Computed properties of Na3AsSe3 (R3c)

Na3AsSe3 was built from Ag3AsSe3 (R3c) by replacing Ag by Na.

We optimised the atoms and lattice with plane-wave r2SCAN in VASP, keeping the symmetry. For comparison we relaxed it with PBEsol (GPAW) and the machine-learned potential SevenNet-l3i5+D3(BJ).

Computing times, on virtual CPUs of a shared server
Method | k-points | One run
r2SCAN (VASP) | 4×4×4 | not given
r2SCAN (GPAW) | 4×4×4 | 3.1 min on 4 CPUs
PBEsol (GPAW) | 4×4×4 | 2.3 min on 2 CPUs
SevenNet-l3i5+D3(BJ) | n/a | under 1 s on 1 CPU
One run is the wall time to compute the 14-atom cell from scratch, at fixed geometry with those k-points, plus any analysis of its bands, orbitals and charges, which differs between methods.

data_Na3AsSe3
_symmetry_space_group_name_H-M 'R3c'
_symmetry_Int_Tables_number 161
_cell_length_a 11.883
_cell_length_b 11.883
_cell_length_c 8.595
_cell_angle_alpha 90
_cell_angle_beta 90
_cell_angle_gamma 120
loop_
_atom_site_label
_atom_site_fract_x
_atom_site_fract_y
_atom_site_fract_z
As1 0 0 0.4982
Se1 0.2032 0.0465 0.3805
Na1 0.4039 0.1261 0.048

As has 3 Se at 2.41 Å.

At 0 K, SevenNet-l3i5+D3(BJ) finds no imaginary vibration at the zone centre.

Property | r2SCAN | PBEsol | SevenNet-l3i5+D3(BJ)
Band gap (eV) | 1.99 | 1.66 | n/a
Formation energy (eV/atom) | −0.950 | −0.767 | −0.832
Volume per atom (Å³) | 25.03 | 24.38 | 23.88
Bulk modulus (GPa) | n/a | n/a | 25
Harmonic-mean electron mass (m_e) | 0.945 | 0.905 | n/a
Harmonic-mean hole mass (m_e) | 1.27 | 1.07 | n/a

In r2SCAN the gap is indirect; the valence edge is mainly Se p; the conduction edge is mainly Se p and As p.

A sample of this composition has been made, with a cell that fits P213 (Bronger et al., 1998).